Tetragonal Ti8AgAuAl6 from first principles

Ti8AgAuAl6 was derived from Ti4AuGa3 (P4/mmm) by replacing 50% of the Au by Ag in an ordered pattern, then replacing Ga by Al.

Method
r2SCAN: meta-GGA DFT (VASP), gave the structure
PBEsol: plane-wave DFT (Quantum ESPRESSO), relaxed for itself
MACE-MPA-0: machine-learned potential, relaxed for itself

Computing times, on virtual CPUs of a shared Intel Xeon server
Method | k-points | One run
r2SCAN (VASP) | 7×7×7 | not given
PBEsol (Quantum ESPRESSO) | 7×7×7 | 8.3 min on 16 CPUs
MACE-MPA-0 | n/a | under 1 s on 1 CPU
One run is the wall time to compute the 16-atom cell from scratch, at fixed geometry with those k-points, plus any analysis of its bands, orbitals and charges, which differs between methods.

The density of states is a broadened average over interpolated bands, and can be 20% or more from the value at the Fermi level itself.

Properties
Method | Formation energy (eV/atom) | Volume per atom (Å³) | Bulk modulus (GPa) | Density of states within 0.4 eV of E_F (states/eV per atom)
r2SCAN | −0.394 | 16.18 | n/a | 0.85
PBEsol | −0.378 | 15.84 | n/a | 0.91
MACE-MPA-0 | −0.361 | 16.39 | 131 | n/a

It has no band gap in r2SCAN, and the states at the Fermi level are mainly Ti d.

Stability
At 0 K, MACE-MPA-0 finds no imaginary vibration in a supercell of 64 atoms.

Structure
The crystal is tetragonal, I4/mmm (No. 139), with a = 3.993 Å, c = 32.473 Å. Its sites are Ti 8g (0, 1/2, 0.0644), 8g (0, 1/2, 0.1873); Al 4e (0, 0, 1/4), 4e (0, 0, 0.1250), 4e (0, 0, 0.3750); Ag 2a (0, 0, 0); Au 2b (0, 0, 1/2).